Monoclinic BaZn2Al2Ga3 from first principles

This crystal was built from BaZn2Al5 (Immm) by replacing 60% of the Al by Ga in an ordered pattern.

The geometry is from r2SCAN (our DFT code, 500 eV cutoff) under symmetry constraints. Single-point runs followed with the hybrid HSE06 (our DFT code). Values from PBEsol (our DFT code) follow a separate relaxation.

Computing times, on virtual CPUs of a shared AMD EPYC server
Method | k-points | One run
r2SCAN (our DFT code) | 10×10×10 | 4.6 min on 2 CPUs
r2SCAN (GPAW) | 10×10×10 | not given
PBEsol (our DFT code) | 10×10×10 | 4.6 min on 1 CPU
r2SCAN+SOC (our DFT code) | 10×10×10 | 5.4 min on 6 CPUs
HSE06 (our DFT code) | 8×8×8 | 3.1 min on 12 CPUs
HSEsol (our DFT code) | 8×8×8 | 2.8 min on 12 CPUs
One run is the wall time to compute the 8-atom cell from scratch, at fixed geometry with those k-points, plus any analysis of its bands, orbitals and charges, which differs between methods.

HSE06 tends to make a metal's bands too wide and its moments too large, so a GGA is often nearer to measurement. The density of states is a broadened average over interpolated bands, and can be 20% or more from the value at the Fermi level itself.

The crystal is monoclinic (Cm). Its primitive cell in JSON:
{"lattice_angstrom": [[-2.1443, 3.5512, 5.1406], [2.1443, -3.6485, 5.2111], [2.1443, 3.6485, -5.2111]], "species": ["Al", "Al", "Ga", "Ga", "Ga", "Zn", "Zn", "Ba"], "fractional": [[0.4973, 0.0003, 0.4969], [0.1741, 0.3558, 0.8183], [0.5504, 0.3668, 0.1836], [0.4441, 0.6278, 0.8163], [0.8301, 0.6457, 0.1845], [0.2664, 0.7554, 0.511], [0.7401, 0.2468, 0.4933], [0.9975, 0.0013, 0.9961]]}

At 0 K, the machine-learned potential PET-MAD-S 1.6 finds no imaginary vibration in a supercell of 64 atoms. Its r2SCAN energy of mixing from BaZn2Al5 and BaZn2Ga5 in the Immm structure is −5 meV/atom.

Formation energy (eV/atom): r2SCAN gives −0.224, PBEsol gives −0.220
Volume per atom (Å³): r2SCAN gives 19.97, PBEsol gives 19.54
Density of states within 0.4 eV of E_F (states/eV per atom): r2SCAN gives 0.26, HSE06 gives 0.22, PBEsol gives 0.29

It has no band gap in r2SCAN. It has none in HSE06 or HSEsol either.